Relaxed structures: ZrWN2

The amount of Bi in ZrWN2 was varied, by putting it in place of one Zr atom (3-fold site) in cells of 36 and 24 atoms. In each cell the atoms and the lattice relaxed.

Bi substituting for Zr (3-fold site) in ZrWN2 (P-6), 11.1% Bi, relaxed in r2SCAN (VASP):
{"group": "R3", "cell": {"a": 9.191, "c": 17.568}, "sites": [["Bi", "3a", 0, 0, 0], ["N", "9b", 0.0424, 0.5105, 0.6666], ["N", "9b", 0.0614, 0.5255, 0.0001], ["N", "9b", 0.0633, 0.5225, 0.3334], ["N", "9b", 0.0798, 0.5325, 0.8323], ["N", "9b", 0.0803, 0.5312, 0.5007], ["N", "9b", 0.0803, 0.5333, 0.167], ["W", "3a", 0, 0, 0.1686], ["W", "3a", 0, 0, 0.5001], ["W", "3a", 0, 0, 0.831], ["W", "9b", 0.0005, 0.3389, 0.9159], ["W", "9b", 0.0019, 0.3397, 0.0841], ["Zr", "3a", 0, 0, 0.3331], ["Zr", "3a", 0, 0, 0.667], ["Zr", "9b", 0.0002, 0.6661, 0.4168], ["Zr", "9b", 0.0006, 0.6669, 0.9165]]}

Bi substituting for Zr (3-fold site) in ZrWN2 (P-6), 11.1% Bi, relaxed in PBE (VASP):
{"group": "R3", "cell": {"a": 9.22, "c": 17.627}, "sites": [["Bi", "3a", 0, 0, 0], ["N", "9b", 0.0418, 0.5102, 0.6666], ["N", "9b", 0.0613, 0.5255, 0.0001], ["N", "9b", 0.0634, 0.5226, 0.3333], ["N", "9b", 0.0797, 0.5323, 0.8324], ["N", "9b", 0.0803, 0.5331, 0.1671], ["N", "9b", 0.0803, 0.531, 0.5005], ["W", "3a", 0, 0, 0.1689], ["W", "3a", 0, 0, 0.5002], ["W", "3a", 0, 0, 0.8307], ["W", "9b", 0.0006, 0.3389, 0.9161], ["W", "9b", 0.0019, 0.3397, 0.0839], ["Zr", "3a", 0, 0, 0.3331], ["Zr", "3a", 0, 0, 0.667], ["Zr", "9b", 0.0002, 0.6661, 0.4168], ["Zr", "9b", 0.0006, 0.6669, 0.9165]]}

Bi substituting for Zr (3-fold site) in ZrWN2 (P-6), 16.7% Bi, relaxed in r2SCAN (VASP):
{"group": "P-6", "cell": {"a": 5.325, "c": 11.702}, "sites": [["Bi", "1a", 0, 0, 0], ["N", "3j", 0.0164, 0.4512, 0], ["N", "3k", 0.0181, 0.4129, 0.5], ["N", "6l", 0.015, 0.3869, 0.2506], ["W", "2g", 0, 0, 0.2538], ["W", "2h", "1/3", "2/3", 0.1278], ["W", "2h", "1/3", "2/3", 0.374], ["Zr", "1b", 0, 0, 0.5], ["Zr", "2i", "2/3", "1/3", 0.1255], ["Zr", "2i", "2/3", "1/3", 0.3752]]}

Bi substituting for Zr (3-fold site) in ZrWN2 (P-6), 16.7% Bi, relaxed in PBE (VASP):
{"group": "P-6", "cell": {"a": 5.342, "c": 11.747}, "sites": [["Bi", "1a", 0, 0, 0], ["N", "3j", 0.0161, 0.4527, 0], ["N", "3k", 0.0179, 0.4127, 0.5], ["N", "6l", 0.0155, 0.3871, 0.251], ["W", "2g", 0, 0, 0.2546], ["W", "2h", "1/3", "2/3", 0.1275], ["W", "2h", "1/3", "2/3", 0.3745], ["Zr", "1b", 0, 0, 0.5], ["Zr", "2i", "2/3", "1/3", 0.1257], ["Zr", "2i", "2/3", "1/3", 0.3753]]}
